Relaxed structures: Hf2CO

The amount of N in Hf2CO was varied, by putting it in place of one C atom in cells of 28 and 16 atoms. In each cell the atoms and the lattice relaxed.

N substituting for C in Hf2CO (R-3m), 14.3% N, relaxed in PBEsol (VASP):
{"group": "R-3", "cell": {"a": 8.512, "c": 15.811}, "sites": [["C", "18f", 0.0483, 0.8095, 0.6666], ["Hf", "6c", 0, 0, 0.2569], ["Hf", "18f", 0.0478, 0.8095, 0.9236], ["Hf", "18f", 0.0485, 0.8102, 0.4103], ["N", "3a", 0, 0, 0], ["O", "3b", 0, 0, 0.5], ["O", "18f", 0.0446, 0.8066, 0.1672]]}

N substituting for C in Hf2CO (R-3m), 25% N, relaxed in PBEsol (VASP):
{"group": "R-3m", "cell": {"a": 6.428, "c": 15.77}, "sites": [["C", "9e", 0, 0.5, 0], ["Hf", "6c", 0, 0, 0.2562], ["Hf", "18h", 0.0019, 0.501, 0.2569], ["N", "3a", 0, 0, 0], ["O", "3b", 0, 0, 0.5], ["O", "9d", 0, 0.5, 0.5]]}
